Cs4Rb2PAs (P-6m2)

This crystal was derived from K4Na2PSb (P-6m2) by replacing Sb by As, then replacing K by Cs, then replacing Na by Rb.

Our DFT code relaxed the cell in r2SCAN, with our DFT code's soft PAW datasets, plane waves to 500 eV, Gaussian smearing of 0.1 eV. That geometry also served for the hybrid HSE06 (our DFT code). A copy was also relaxed with PBEsol (our DFT code) and the machine-learned potential PET-OMAD-S.

Computing times, on virtual CPUs of a shared Intel Xeon server
Method | k-points | One run
r2SCAN (our DFT code) | 9×9×3 | 2.7 min on 1 CPU
r2SCAN (GPAW) | 9×9×3 | not given
PBEsol (our DFT code) | 9×9×3 | 2.2 min on 2 CPUs
TM (VASP) | 9×9×3 | not given
r2SCAN+SOC (our DFT code) | 9×9×3 | 4 min on 2 CPUs
HSE06 (our DFT code) | 9×9×3 | 1.8 min on 12 CPUs
HSEsol (our DFT code) | 5×5×2 | 2.3 min on 2 CPUs
PET-OMAD-S | n/a | under 1 s on 1 CPU
One run is the wall time to compute the 8-atom cell from scratch, at fixed geometry with those k-points, plus any analysis of its bands, orbitals and charges, which differs between methods.

The cell's proportions changed by 26% as it relaxed. The formation energy's elemental references include orthorhombic P. The density of states is a broadened average over interpolated bands, and can be 20% or more from the value at the Fermi level itself.

The crystal is hexagonal (P-6m2). Its primitive cell in extended XYZ format, in Å:
8
Lattice="6.0732 0 0 -3.0366 5.2596 0 0 0 11.3277" pbc="T T T"
Rb 3.037 1.753 0
Rb 3.037 1.753 5.664
P 0 3.506 5.664
Cs 0 0 3.787
Cs 0 0 7.541
Cs 0 3.506 1.92
Cs 0 3.506 9.408
As 0 0 0

Property | Method and value
Band gap (eV) | r2SCAN gives 0.25, HSE06 gives 0.48, PBEsol gives 0.00
Formation energy (eV/atom) | r2SCAN gives −0.366, PBEsol gives −0.248, PET-OMAD-S gives −0.246
Volume per atom (Å³) | r2SCAN gives 45.23, PBEsol gives 42.93, PET-OMAD-S gives 42.91
Bulk modulus (GPa) | PET-OMAD-S gives 11
Density of states at E_F (states/eV per atom) | PBEsol gives 0.33

At 0 K, PET-OMAD-S finds no imaginary vibration in a supercell of 32 atoms.